Relaxed structures: Sc2PBr

Hydrostatic pressure was applied to Sc2PBr. The atoms and the lattice relaxed at each pressure.

Sc2PBr (P4/mmm), at 4 GPa, relaxed in PBEsol (VASP):
{"group": "P4/mmm", "cell": {"a": 4.642, "c": 3.212}, "sites": [["Br", "1c", 0.5, 0.5, 0], ["P", "1a", 0, 0, 0], ["Sc", "2e", 0, 0.5, 0.5]]}

Sc2PBr (P4/mmm), at 8 GPa, relaxed in PBEsol (VASP):
{"group": "P4/mmm", "cell": {"a": 4.594, "c": 3.166}, "sites": [["Br", "1c", 0.5, 0.5, 0], ["P", "1a", 0, 0, 0], ["Sc", "2e", 0, 0.5, 0.5]]}

Sc2PBr (P4/mmm), at 12 GPa, relaxed in PBEsol (VASP):
{"group": "P4/mmm", "cell": {"a": 4.551, "c": 3.127}, "sites": [["Br", "1c", 0.5, 0.5, 0], ["P", "1a", 0, 0, 0], ["Sc", "2e", 0, 0.5, 0.5]]}
